Relaxed structures: BaGeAs

In BaGeAs, every As atom was replaced by P or Sb. Each began in the structure of BaGeAs, and the atoms and the lattice relaxed within its symmetry.

BaGeAs (P-6m2), relaxed in r2SCAN (our DFT code):
{"group": "P-6m2", "cell": {"a": 4.588, "c": 4.783}, "sites": [["As", "1d", "1/3", "2/3", 0.5], ["Ba", "1e", "2/3", "1/3", 0], ["Ge", "1b", 0, 0, 0.5]]}

BaGeAs (P-6m2), relaxed in PBEsol (our DFT code):
{"group": "P-6m2", "cell": {"a": 4.546, "c": 4.672}, "sites": [["As", "1d", "1/3", "2/3", 0.5], ["Ba", "1e", "2/3", "1/3", 0], ["Ge", "1b", 0, 0, 0.5]]}

BaGeAs (P-6m2), relaxed in PBEsol+D3(BJ) (VASP):
{"group": "P-6m2", "cell": {"a": 4.501, "c": 4.562}, "sites": [["As", "1d", "1/3", "2/3", 0.5], ["Ba", "1e", "2/3", "1/3", 0], ["Ge", "1b", 0, 0, 0.5]]}

BaGeAs (P-6m2), relaxed in MS2 (GPAW):
{"group": "P-6m2", "cell": {"a": 4.569, "c": 4.74}, "sites": [["As", "1d", "1/3", "2/3", 0.5], ["Ba", "1e", "2/3", "1/3", 0], ["Ge", "1b", 0, 0, 0.5]]}

BaGeAs (P-6m2), relaxed in r2SCAN-L (VASP):
{"group": "P-6m2", "cell": {"a": 4.625, "c": 4.717}, "sites": [["As", "1d", "1/3", "2/3", 0.5], ["Ba", "1e", "2/3", "1/3", 0], ["Ge", "1b", 0, 0, 0.5]]}

BaGeAs (P-6m2), relaxed in HSE03 (our DFT code):
{"group": "P-6m2", "cell": {"a": 4.605, "c": 4.765}, "sites": [["As", "1d", "1/3", "2/3", 0.5], ["Ba", "1e", "2/3", "1/3", 0], ["Ge", "1b", 0, 0, 0.5]]}

BaGeAs (P-6m2), relaxed in HSE06 (our DFT code):
{"group": "P-6m2", "cell": {"a": 4.601, "c": 4.762}, "sites": [["As", "1d", "1/3", "2/3", 0.5], ["Ba", "1e", "2/3", "1/3", 0], ["Ge", "1b", 0, 0, 0.5]]}

BaGeP (P-6m2), relaxed in PBEsol (our DFT code):
{"group": "P-6m2", "cell": {"a": 4.381, "c": 4.684}, "sites": [["Ba", "1e", "2/3", "1/3", 0], ["Ge", "1b", 0, 0, 0.5], ["P", "1d", "1/3", "2/3", 0.5]]}

BaGeP (P-6m2), relaxed in PBEsol+D3(BJ) (VASP):
{"group": "P-6m2", "cell": {"a": 4.335, "c": 4.596}, "sites": [["Ba", "1e", "2/3", "1/3", 0], ["Ge", "1b", 0, 0, 0.5], ["P", "1d", "1/3", "2/3", 0.5]]}

BaGeP (P-6m2), relaxed in MS2 (GPAW):
{"group": "P-6m2", "cell": {"a": 4.44, "c": 4.727}, "sites": [["Ba", "1e", "2/3", "1/3", 0], ["Ge", "1b", 0, 0, 0.5], ["P", "1d", "1/3", "2/3", 0.5]]}

BaGeP (P-6m2), relaxed in r2SCAN-L (VASP):
{"group": "P-6m2", "cell": {"a": 4.464, "c": 4.723}, "sites": [["Ba", "1e", "2/3", "1/3", 0], ["Ge", "1b", 0, 0, 0.5], ["P", "1d", "1/3", "2/3", 0.5]]}

BaGeP (P-6m2), relaxed in HSE03 (our DFT code):
{"group": "P-6m2", "cell": {"a": 4.462, "c": 4.737}, "sites": [["Ba", "1e", "2/3", "1/3", 0], ["Ge", "1b", 0, 0, 0.5], ["P", "1d", "1/3", "2/3", 0.5]]}

BaGeP (P-6m2), relaxed in HSE06 (our DFT code):
{"group": "P-6m2", "cell": {"a": 4.459, "c": 4.734}, "sites": [["Ba", "1e", "2/3", "1/3", 0], ["Ge", "1b", 0, 0, 0.5], ["P", "1d", "1/3", "2/3", 0.5]]}

BaGeSb (P-6m2), relaxed in PBEsol (our DFT code):
{"group": "P-6m2", "cell": {"a": 4.839, "c": 4.683}, "sites": [["Ba", "1e", "2/3", "1/3", 0], ["Ge", "1b", 0, 0, 0.5], ["Sb", "1d", "1/3", "2/3", 0.5]]}

BaGeSb (P-6m2), relaxed in PBEsol+D3(BJ) (VASP):
{"group": "P-6m2", "cell": {"a": 4.792, "c": 4.537}, "sites": [["Ba", "1e", "2/3", "1/3", 0], ["Ge", "1b", 0, 0, 0.5], ["Sb", "1d", "1/3", "2/3", 0.5]]}

BaGeSb (P-6m2), relaxed in MS2 (GPAW):
{"group": "P-6m2", "cell": {"a": 4.836, "c": 4.795}, "sites": [["Ba", "1e", "2/3", "1/3", 0], ["Ge", "1b", 0, 0, 0.5], ["Sb", "1d", "1/3", "2/3", 0.5]]}

BaGeSb (P-6m2), relaxed in r2SCAN-L (VASP):
{"group": "P-6m2", "cell": {"a": 4.9, "c": 4.761}, "sites": [["Ba", "1e", "2/3", "1/3", 0], ["Ge", "1b", 0, 0, 0.5], ["Sb", "1d", "1/3", "2/3", 0.5]]}

BaGeSb (P-6m2), relaxed in HSE03 (our DFT code):
{"group": "P-6m2", "cell": {"a": 4.875, "c": 4.853}, "sites": [["Ba", "1e", "2/3", "1/3", 0], ["Ge", "1b", 0, 0, 0.5], ["Sb", "1d", "1/3", "2/3", 0.5]]}

BaGeSb (P-6m2), relaxed in HSE06 (our DFT code):
{"group": "P-6m2", "cell": {"a": 4.871, "c": 4.851}, "sites": [["Ba", "1e", "2/3", "1/3", 0], ["Ge", "1b", 0, 0, 0.5], ["Sb", "1d", "1/3", "2/3", 0.5]]}

BaGeSb (P-6m2), held on the lattice of BaGeAs, relaxed in r2SCAN (our DFT code):
{"group": "P-6m2", "cell": {"a": 4.588, "c": 4.783}, "sites": [["Ba", "1e", "2/3", "1/3", 0], ["Ge", "1b", 0, 0, 0.5], ["Sb", "1d", "1/3", "2/3", 0.5]]}

BaGeSb (P-6m2), held on the lattice of BaGeAs, relaxed in PBEsol (our DFT code):
{"group": "P-6m2", "cell": {"a": 4.546, "c": 4.672}, "sites": [["Ba", "1e", "2/3", "1/3", 0], ["Ge", "1b", 0, 0, 0.5], ["Sb", "1d", "1/3", "2/3", 0.5]]}

BaGeSb (P-6m2), held on the lattice of BaGeAs, relaxed in PBEsol+D3(BJ) (VASP):
{"group": "P-6m2", "cell": {"a": 4.501, "c": 4.562}, "sites": [["Ba", "1e", "2/3", "1/3", 0], ["Ge", "1b", 0, 0, 0.5], ["Sb", "1d", "1/3", "2/3", 0.5]]}

BaGeSb (P-6m2), held on the lattice of BaGeAs, relaxed in MS2 (GPAW):
{"group": "P-6m2", "cell": {"a": 4.569, "c": 4.74}, "sites": [["Ba", "1e", "2/3", "1/3", 0], ["Ge", "1b", 0, 0, 0.5], ["Sb", "1d", "1/3", "2/3", 0.5]]}

BaGeSb (P-6m2), held on the lattice of BaGeAs, relaxed in r2SCAN-L (VASP):
{"group": "P-6m2", "cell": {"a": 4.626, "c": 4.718}, "sites": [["Ba", "1e", "2/3", "1/3", 0], ["Ge", "1b", 0, 0, 0.5], ["Sb", "1d", "1/3", "2/3", 0.5]]}

BaGeSb (P-6m2), held on the lattice of BaGeAs, relaxed in HSE03 (our DFT code):
{"group": "P-6m2", "cell": {"a": 4.605, "c": 4.765}, "sites": [["Ba", "1e", "2/3", "1/3", 0], ["Ge", "1b", 0, 0, 0.5], ["Sb", "1d", "1/3", "2/3", 0.5]]}

BaGeSb (P-6m2), held on the lattice of BaGeAs, relaxed in HSE06 (our DFT code):
{"group": "P-6m2", "cell": {"a": 4.601, "c": 4.763}, "sites": [["Ba", "1e", "2/3", "1/3", 0], ["Ge", "1b", 0, 0, 0.5], ["Sb", "1d", "1/3", "2/3", 0.5]]}
